Relaxed structures from a DFT study of Pd on C's site in C (Fd-3m)

They can include metastable forms, forms that only their symmetry keeps from distorting, and reference structures, such as a clean host or a free molecule. Many lattices were held, and may come from another functional.

A supercell with the defect (63 C and 1 Pd atoms, charge -1, net moment 3 μB), relaxed in r2SCAN:
64
Lattice="0 0 7.1222 0 -7.1222 0 7.1222 0 0" pbc="T T T"
Pd 0.445 -6.677 0.445
C 4.006 -6.677 0.445
C 2.26 -4.863 0.422
C 0.445 -3.116 0.445
C 4.006 -3.116 0.445
C 5.753 -1.369 0.422
C 5.753 -4.863 0.468
C 2.26 -1.369 0.468
C 3.119 -5.789 1.333
C 1.333 -4.004 1.333
C 4.871 -3.98 1.33
C 3.142 -2.252 1.33
C 6.679 -2.228 1.333
C 4.894 -0.443 1.333
C 6.491 -5.6 1.522
C 1.522 -0.632 1.522
C 3.999 -4.896 2.227
C 2.227 -3.124 2.227
C 5.786 -3.108 2.227
C 4.014 -1.336 2.227
C 2.26 -6.7 2.259
C 5.753 -6.654 2.259
C 0.422 -4.863 2.259
C 0.468 -1.369 2.259
C 1.333 -5.789 3.119
C 4.871 -5.792 3.142
C 3.113 -4.009 3.113
C 6.683 -3.98 3.142
C 1.33 -2.252 3.142
C 4.9 -2.223 3.113
C 3.142 -0.44 3.142
C 6.679 -0.443 3.119
C 0.445 -6.677 4.006
C 4.006 -6.677 4.006
C 2.227 -4.896 3.999
C 5.786 -4.896 4.014
C 0.445 -3.116 4.006
C 4.006 -3.116 4.006
C 2.227 -1.336 4.014
C 5.786 -1.336 3.999
C 3.142 -5.792 4.871
C 6.679 -5.789 4.894
C 1.33 -3.98 4.871
C 4.9 -4.009 4.9
C 6.683 -2.252 4.871
C 3.113 -2.223 4.9
C 1.333 -0.443 4.894
C 4.871 -0.44 4.871
C 2.26 -6.654 5.753
C 5.753 -6.7 5.753
C 0.468 -4.863 5.753
C 4.014 -4.896 5.786
C 2.227 -3.108 5.786
C 5.786 -3.124 5.786
C 0.422 -1.369 5.753
C 3.999 -1.336 5.786
C 1.522 -5.6 6.49
C 6.49 -0.632 6.49
C 4.894 -5.789 6.679
C 3.142 -3.98 6.683
C 6.679 -4.004 6.679
C 4.871 -2.252 6.683
C 1.333 -2.228 6.679
C 3.119 -0.443 6.679

A supercell with the defect (215 C and 1 Pd atoms, charge -1, net moment 3 μB), relaxed in r2SCAN:
216
Lattice="0 0 10.6834 0 -10.6834 0 10.6834 0 0" pbc="T T T"
Pd 0.445 -10.238 0.445
C 4.011 -10.238 0.445
C 7.563 -10.238 0.445
C 5.787 -8.456 0.445
C 2.266 -8.417 0.421
C 0.445 -6.673 0.445
C 4.026 -6.658 0.442
C 7.548 -6.658 0.448
C 2.228 -4.897 0.445
C 5.787 -4.897 0.445
C 9.346 -4.897 0.445
C 0.445 -3.12 0.445
C 4.026 -3.136 0.449
C 7.548 -3.136 0.442
C 9.307 -1.376 0.421
C 5.787 -1.338 0.445
C 9.308 -8.417 0.469
C 2.266 -1.376 0.469
C 3.124 -9.349 1.334
C 6.673 -9.346 1.338
C 1.334 -7.559 1.334
C 4.9 -7.563 1.336
C 8.42 -7.529 1.335
C 3.12 -5.783 1.336
C 6.668 -5.778 1.335
C 10.236 -5.783 1.338
C 1.338 -4.01 1.338
C 4.905 -4.015 1.335
C 8.453 -4.01 1.336
C 3.154 -2.264 1.335
C 6.674 -2.23 1.336
C 10.24 -2.234 1.334
C 4.9 -0.447 1.338
C 8.449 -0.443 1.334
C 10.048 -9.157 1.526
C 1.527 -0.637 1.527
C 5.787 -10.238 2.228
C 4.008 -8.459 2.225
C 7.552 -8.45 2.233
C 2.225 -6.676 2.225
C 5.785 -6.674 2.228
C 9.34 -6.662 2.233
C 0.445 -4.897 2.228
C 4.01 -4.899 2.228
C 7.564 -4.894 2.228
C 2.234 -3.132 2.234
C 5.789 -3.119 2.228
C 9.349 -3.118 2.225
C 4.022 -1.344 2.234
C 7.566 -1.335 2.225
C 2.266 -10.262 2.266
C 9.308 -10.214 2.266
C 0.421 -8.417 2.266
C 0.469 -1.376 2.266
C 1.334 -9.349 3.124
C 4.9 -9.347 3.121
C 3.115 -7.569 3.115
C 6.67 -7.563 3.12
C 1.336 -5.784 3.121
C 4.896 -5.787 3.117
C 8.453 -5.78 3.12
C 3.12 -4.013 3.12
C 6.678 -4.006 3.117
C 10.238 -4.01 3.121
C 4.903 -2.23 3.12
C 8.459 -2.224 3.115
C 6.674 -0.445 3.121
C 10.24 -0.443 3.124
C 8.42 -9.348 3.154
C 10.238 -7.529 3.154
C 1.335 -2.264 3.154
C 3.154 -0.445 3.154
C 0.445 -10.238 4.011
C 4.026 -10.241 4.026
C 7.548 -10.235 4.026
C 2.225 -8.459 4.008
C 5.785 -8.455 4.009
C 9.34 -8.45 4.022
C 0.442 -6.658 4.026
C 4.006 -6.678 4.006
C 7.565 -6.675 4.009
C 2.228 -4.899 4.009
C 5.787 -4.897 4.007
C 9.346 -4.894 4.009
C 0.448 -3.136 4.026
C 4.009 -3.119 4.009
C 7.568 -3.116 4.006
C 2.234 -1.344 4.022
C 5.789 -1.338 4.009
C 9.349 -1.335 4.008
C 3.12 -9.347 4.9
C 6.668 -9.348 4.905
C 10.236 -9.346 4.901
C 1.336 -7.563 4.9
C 4.896 -7.566 4.896
C 8.453 -7.563 4.903
C 3.117 -5.787 4.896
C 6.676 -5.786 4.898
C 10.238 -5.778 4.905
C 1.335 -4.015 4.906
C 4.897 -4.007 4.898
C 8.456 -4.006 4.896
C 3.12 -2.23 4.904
C 6.678 -2.227 4.896
C 10.238 -2.23 4.9
C 1.337 -0.447 4.901
C 4.905 -0.445 4.906
C 8.453 -0.445 4.9
C 2.228 -10.238 5.787
C 5.787 -10.238 5.787
C 9.346 -10.238 5.787
C 0.445 -8.456 5.787
C 4.01 -8.455 5.784
C 7.564 -8.455 5.789
C 2.228 -6.674 5.784
C 5.787 -6.676 5.787
C 9.346 -6.674 5.789
C 0.445 -4.897 5.787
C 4.007 -4.897 5.787
C 7.567 -4.897 5.787
C 2.228 -3.119 5.789
C 5.787 -3.117 5.787
C 9.346 -3.119 5.784
C 0.445 -1.338 5.787
C 4.01 -1.338 5.789
C 7.564 -1.338 5.784
C 1.338 -9.346 6.673
C 4.905 -9.348 6.668
C 8.453 -9.347 6.674
C 3.12 -7.563 6.67
C 6.678 -7.566 6.678
C 10.238 -7.563 6.674
C 1.335 -5.778 6.668
C 4.897 -5.786 6.676
C 8.456 -5.787 6.678
C 3.117 -4.005 6.678
C 6.676 -4.007 6.676
C 10.238 -4.015 6.668
C 1.336 -2.23 6.674
C 4.896 -2.227 6.678
C 8.453 -2.23 6.67
C 3.12 -0.445 6.674
C 6.668 -0.445 6.668
C 10.236 -0.447 6.673
C 4.026 -10.235 7.548
C 7.548 -10.241 7.548
C 0.448 -6.658 7.548
C 0.442 -3.136 7.548
C 0.445 -10.238 7.563
C 5.789 -8.455 7.564
C 9.349 -8.459 7.566
C 2.234 -8.45 7.552
C 4.009 -6.675 7.565
C 7.568 -6.678 7.568
C 2.228 -4.894 7.564
C 5.787 -4.897 7.566
C 9.346 -4.899 7.564
C 4.006 -3.115 7.568
C 7.565 -3.119 7.565
C 2.225 -1.335 7.566
C 5.784 -1.338 7.564
C 9.34 -1.344 7.552
C 3.154 -9.348 8.419
C 10.24 -9.349 8.449
C 1.335 -7.529 8.419
C 10.238 -2.264 8.419
C 1.333 -0.443 8.45
C 8.419 -0.445 8.419
C 6.674 -9.347 8.453
C 4.903 -7.563 8.453
C 8.459 -7.569 8.459
C 3.12 -5.78 8.453
C 6.678 -5.787 8.457
C 10.238 -5.783 8.453
C 1.336 -4.009 8.453
C 4.896 -4.005 8.457
C 8.453 -4.013 8.453
C 3.114 -2.224 8.459
C 6.67 -2.23 8.453
C 4.9 -0.445 8.453
C 9.307 -10.262 9.307
C 2.266 -10.214 9.308
C 5.787 -10.238 9.346
C 7.566 -8.459 9.349
C 0.469 -8.417 9.307
C 4.022 -8.45 9.34
C 2.234 -6.661 9.34
C 5.789 -6.674 9.345
C 9.349 -6.676 9.349
C 0.445 -4.897 9.346
C 4.01 -4.894 9.345
C 7.564 -4.899 9.345
C 2.225 -3.118 9.349
C 5.784 -3.119 9.345
C 9.34 -3.132 9.34
C 0.421 -1.376 9.308
C 4.008 -1.335 9.349
C 7.552 -1.344 9.34
C 1.527 -9.156 10.047
C 10.047 -0.637 10.047
C 4.9 -9.346 10.236
C 8.449 -9.349 10.24
C 6.674 -7.563 10.238
C 10.24 -7.559 10.24
C 3.154 -7.529 10.238
C 1.337 -5.783 10.236
C 4.905 -5.778 10.238
C 8.453 -5.784 10.238
C 3.12 -4.009 10.238
C 6.668 -4.015 10.238
C 10.236 -4.01 10.236
C 8.419 -2.264 10.238
C 1.333 -2.233 10.24
C 4.9 -2.23 10.238
C 3.124 -0.443 10.24
C 6.673 -0.447 10.236

A supercell with the defect (63 C and 1 Pd atoms, charge -1, net moment 3 μB), relaxed in HSE06 with r2SCAN's correction to the forces for the k-mesh:
64
Lattice="0 0 7.0868 0 -7.0868 0 7.0868 0 0" pbc="T T T"
Pd 0.445 -6.646 0.441
C 3.987 -6.645 0.442
C 2.25 -4.838 0.422
C 0.444 -3.101 0.442
C 3.987 -3.101 0.442
C 5.724 -1.364 0.422
C 5.724 -4.838 0.463
C 2.25 -1.364 0.463
C 3.102 -5.759 1.328
C 1.326 -3.983 1.328
C 4.846 -3.96 1.324
C 3.125 -2.239 1.324
C 6.645 -2.216 1.328
C 4.869 -0.44 1.328
C 6.458 -5.572 1.515
C 1.515 -0.629 1.517
C 2.25 -6.665 2.249
C 5.724 -6.624 2.248
C 3.98 -4.872 2.215
C 0.423 -4.838 2.248
C 2.216 -3.108 2.215
C 5.758 -3.094 2.215
C 0.464 -1.364 2.249
C 3.994 -1.33 2.215
C 1.326 -5.759 3.104
C 4.846 -5.762 3.127
C 3.097 -3.988 3.099
C 6.648 -3.96 3.127
C 1.323 -2.24 3.127
C 4.874 -2.211 3.099
C 3.125 -0.437 3.127
C 6.645 -0.44 3.104
C 0.444 -6.645 3.986
C 3.987 -6.645 3.986
C 2.216 -4.872 3.979
C 5.758 -4.872 3.992
C 0.444 -3.101 3.986
C 3.987 -3.101 3.986
C 2.216 -1.33 3.992
C 5.758 -1.33 3.979
C 3.125 -5.762 4.847
C 1.323 -3.96 4.847
C 6.648 -2.239 4.847
C 4.846 -0.437 4.847
C 6.645 -5.759 4.871
C 4.874 -3.988 4.876
C 3.097 -2.211 4.876
C 1.326 -0.44 4.871
C 5.724 -6.665 5.723
C 2.25 -6.624 5.723
C 0.464 -4.838 5.723
C 0.423 -1.364 5.723
C 3.994 -4.872 5.756
C 2.216 -3.094 5.756
C 5.758 -3.108 5.756
C 3.98 -1.33 5.756
C 1.515 -5.57 6.458
C 6.456 -0.629 6.458
C 4.869 -5.759 6.647
C 3.125 -3.96 6.65
C 6.645 -3.983 6.647
C 1.326 -2.216 6.647
C 4.846 -2.24 6.65
C 3.102 -0.44 6.647

A supercell with the defect (63 C and 1 Pd atoms, charge -1, net moment 3 μB), relaxed in PBEsol with r2SCAN's correction to the forces for the k-mesh:
64
Lattice="0 0 7.1099 0 -7.1099 0 7.1099 0 0" pbc="T T T"
Pd 0.445 -6.666 0.443
C 4 -6.666 0.444
C 2.256 -4.855 0.423
C 0.445 -3.111 0.444
C 4 -3.112 0.444
C 5.744 -1.368 0.423
C 5.744 -4.856 0.463
C 2.256 -1.367 0.464
C 3.112 -5.778 1.332
C 1.331 -3.996 1.332
C 4.862 -3.973 1.33
C 3.135 -2.247 1.33
C 6.666 -2.224 1.332
C 4.885 -0.442 1.332
C 6.478 -5.589 1.52
C 1.519 -0.63 1.52
C 3.993 -4.888 2.222
C 2.224 -3.118 2.222
C 5.777 -3.105 2.222
C 4.007 -1.335 2.222
C 2.256 -6.687 2.255
C 5.744 -6.647 2.254
C 0.426 -4.856 2.254
C 0.465 -1.368 2.255
C 1.331 -5.778 3.114
C 4.862 -5.78 3.137
C 3.107 -4.001 3.109
C 6.669 -3.973 3.137
C 1.328 -2.247 3.137
C 4.89 -2.218 3.109
C 3.135 -0.439 3.137
C 6.666 -0.442 3.114
C 0.445 -6.666 3.999
C 4 -6.666 3.998
C 2.224 -4.888 3.992
C 5.777 -4.888 4.005
C 0.444 -3.112 3.998
C 4 -3.111 3.998
C 2.224 -1.335 4.005
C 5.777 -1.335 3.992
C 3.135 -5.78 4.863
C 6.666 -5.778 4.886
C 1.328 -3.973 4.863
C 4.89 -4.001 4.892
C 3.107 -2.218 4.892
C 6.669 -2.247 4.863
C 1.33 -0.442 4.887
C 4.861 -0.439 4.863
C 5.744 -6.687 5.742
C 2.256 -6.646 5.743
C 0.465 -4.855 5.742
C 0.425 -1.367 5.743
C 4.007 -4.888 5.775
C 2.224 -3.104 5.775
C 5.777 -3.118 5.775
C 3.993 -1.335 5.775
C 1.519 -5.59 6.48
C 6.478 -0.63 6.48
C 4.885 -5.778 6.668
C 3.135 -3.973 6.671
C 6.666 -3.996 6.668
C 1.33 -2.223 6.668
C 4.861 -2.247 6.671
C 3.112 -0.442 6.668
